Computed properties of Zn3Hg3S4Te2 (P3m1)

This crystal was modelled from Cd3Hg3S4Te2 (P3m1; itself made from CdS by substitution) by replacing Cd by Zn.

How was it computed?
We optimised the atoms and lattice with plane-wave r2SCAN in VASP, keeping the symmetry. We then ran the hybrid B3PW91 (VASP) on the result. For comparison we relaxed it with PBEsol (VASP).

Computing times, on virtual CPUs of a shared Intel Xeon server
Method | k-points | One run
r2SCAN (VASP) | 7×7×1 | not given
r2SCAN (GPAW) | 7×7×1 | 5.7 min on 8 CPUs
PBEsol (VASP) | 7×7×1 | not given
B3PW91 (VASP) | 4×4×1 | not given
One run is the wall time to compute the 12-atom cell from scratch, at fixed geometry with those k-points, plus any analysis of its bands, orbitals and charges, which differs between methods.

Spin-orbit coupling is left out of the properties listed below, though the crystal holds Hg and Te. The formation energy's elemental references include the S8 molecule. B3PW91 is Becke's global hybrid of three parameters, with PW91 correlation.

Where are the atoms?
data_Zn3Hg3S4Te2
_symmetry_space_group_name_H-M 'P3m1'
_symmetry_Int_Tables_number 156
_cell_length_a 4.117
_cell_length_b 4.117
_cell_length_c 20.911
_cell_angle_alpha 90
_cell_angle_beta 90
_cell_angle_gamma 120
loop_
_atom_site_label
_atom_site_fract_x
_atom_site_fract_y
_atom_site_fract_z
S1 0 0 0.1167
S2 0.3333 0.6667 0.6294
S3 0 0 0.4609
S4 0.3333 0.6667 0.9741
Zn1 0.3333 0.6667 0.1472
Zn2 0 0 0.0048
Zn3 0 0 0.6595
Te1 0.3333 0.6667 0.2736
Te2 0 0 0.7859
Hg1 0.3333 0.6667 0.5069
Hg2 0 0 0.3414
Hg3 0.3333 0.6667 0.8535

What does the calculation predict?
Property | r2SCAN | B3PW91 | PBEsol
Band gap (eV) | 0.00 | 0.25 | 0.00
Formation energy (eV/atom) | −0.409 | n/a | −0.318
Volume per atom (Å³) | 25.58 | n/a | 25.00

It has no band gap in r2SCAN. The hybrid HSE06 in the program VASP has no result, as it failed a test of convergence.

What is known of its stability?
At 0 K, the machine-learned potential MACE-MPA-0 finds no imaginary vibration in a supercell of 48 atoms.